Relaxed structures: Ca2Pt4CuGe3

One point defect at a time was put into Ca2Pt4CuGe3: Pt vacancy (site 2 of 3); Pt vacancy (site 3 of 3). The perfect cell has 30 atoms. Its lattice was held, and the atoms relaxed.

Ca2Pt4CuGe3 (P-4m2), relaxed in r2SCAN:
{"group": "P-4m2", "cell": {"a": 4.164, "c": 10.529}, "sites": [["Ca", "2g", 0, 0.5, 0.7423], ["Cu", "1c", 0.5, 0.5, 0.5], ["Ge", "1d", 0, 0, 0.5], ["Ge", "2g", 0, 0.5, 0.1352], ["Pt", "1a", 0, 0, 0], ["Pt", "1b", 0.5, 0.5, 0], ["Pt", "2g", 0, 0.5, 0.3648]]}

Ca2Pt4CuGe3 (P-4m2), relaxed in PBEsol:
{"group": "P-4m2", "cell": {"a": 4.112, "c": 10.61}, "sites": [["Ca", "2g", 0, 0.5, 0.7417], ["Cu", "1c", 0.5, 0.5, 0.5], ["Ge", "1d", 0, 0, 0.5], ["Ge", "2g", 0, 0.5, 0.1367], ["Pt", "1a", 0, 0, 0], ["Pt", "1b", 0.5, 0.5, 0], ["Pt", "2g", 0, 0.5, 0.3637]]}

A neutral Pt vacancy (site 2 of 3) in Ca2Pt4CuGe3 (P-4m2), 30-atom cell, relaxed in r2SCAN:
{"group": "C222", "cell": {"a": 5.889, "b": 17.668, "c": 10.529}, "sites": [["Ca", "4k", 0.25, 0.25, 0.7366], ["Ca", "8l", 0.2424, 0.0844, 0.25], ["Cu", "2c", 0, 0.5, 0.5], ["Cu", "4h", 0, 0.1574, 0.5], ["Ge", "2d", 0, 0, 0.5], ["Ge", "4h", 0, 0.3396, 0.5], ["Ge", "4k", 0.25, 0.25, 0.1421], ["Ge", "8l", 0.2297, 0.4195, 0.8794], ["Pt", "2a", 0, 0, 0], ["Pt", "4g", 0, 0.1641, 0], ["Pt", "4g", 0, 0.3266, 0], ["Pt", "4k", 0.25, 0.25, 0.3761], ["Pt", "8l", 0.2466, 0.4205, 0.6462]]}

A neutral Pt vacancy (site 2 of 3) in Ca2Pt4CuGe3 (P-4m2), 30-atom cell, relaxed in PBEsol:
{"group": "C222", "cell": {"a": 5.815, "b": 17.445, "c": 10.61}, "sites": [["Ca", "4k", 0.25, 0.25, 0.7364], ["Ca", "8l", 0.239, 0.0848, 0.2508], ["Cu", "2c", 0, 0.5, 0.5], ["Cu", "4h", 0, 0.1565, 0.5], ["Ge", "2d", 0, 0, 0.5], ["Ge", "4h", 0, 0.3403, 0.5], ["Ge", "4k", 0.25, 0.25, 0.1438], ["Ge", "8l", 0.2232, 0.4215, 0.8799], ["Pt", "2a", 0, 0, 0], ["Pt", "4g", 0, 0.1637, 0], ["Pt", "4g", 0, 0.3261, 0], ["Pt", "4k", 0.25, 0.25, 0.3755], ["Pt", "8l", 0.2453, 0.4209, 0.6485]]}

A neutral Pt vacancy (site 3 of 3) in Ca2Pt4CuGe3 (P-4m2), 30-atom cell, relaxed in r2SCAN:
29
Lattice="4.1645 4.1645 0 -8.3289 4.1645 0 0 0 10.5291" pbc="T T T"
Pt -2.102 2.105 0.027
Pt -6.227 6.224 0.027
Ge -6.225 4.119 1.431
Ge -2.104 4.21 1.431
Ge 2.082 4.164 1.421
Ca 0 2.082 2.612
Ca -4.121 2.063 2.799
Ca -4.208 6.266 2.799
Pt -2.09 4.136 3.873
Pt -6.239 4.193 3.873
Pt 2.082 4.164 3.87
Ge -0.005 0.146 5.282
Ge 0.005 4.018 5.282
Ge -4.164 4.164 5.312
Cu -2.082 6.247 5.297
Cu -1.577 2.082 5.398
Cu 1.577 2.083 5.398
Pt 0.155 6.155 6.555
Pt -4.32 6.339 6.555
Ca -6.253 4.147 7.777
Ca -2.076 4.182 7.777
Ca 2.082 4.164 7.852
Ge -4.145 2.084 9.013
Ge -4.184 6.245 9.013
Ge 0 2.082 9.144
Pt -2.082 6.247 10.444
Pt -4.164 4.164 10.468
Pt -0.012 4.193 10.521
Pt -4.153 8.3 10.521

A neutral Pt vacancy (site 3 of 3) in Ca2Pt4CuGe3 (P-4m2), 30-atom cell, relaxed in PBEsol:
29
Lattice="4.1119 4.1119 0 -8.2238 4.1119 0 0 0 10.6098" pbc="T T T"
Pt -2.063 2.073 0.014
Pt -6.16 6.151 0.014
Ge -6.15 4.073 1.457
Ge 2.056 4.112 1.454
Ge -2.074 4.151 1.457
Ca 0 2.056 2.653
Ca 0.038 6.147 2.822
Ca -4.15 6.189 2.822
Pt -6.159 4.14 3.891
Pt -2.064 4.084 3.891
Pt 2.056 4.112 3.895
Ge -0.004 0.151 5.335
Ge 0.004 3.961 5.335
Cu -2.056 6.168 5.339
Cu -1.591 2.057 5.447
Cu 1.591 2.055 5.447
Ge -4.112 4.112 5.355
Pt 0.148 6.077 6.625
Pt -4.26 6.259 6.625
Ca -6.172 4.09 7.829
Ca -2.052 4.134 7.829
Ca 2.056 4.112 7.908
Ge -4.089 2.055 9.072
Ge 0 2.056 9.142
Ge -4.135 6.169 9.072
Pt -2.056 6.168 10.536
Pt -4.112 4.112 10.557
Pt -0.008 4.128 10.594
Pt -4.104 8.208 10.594
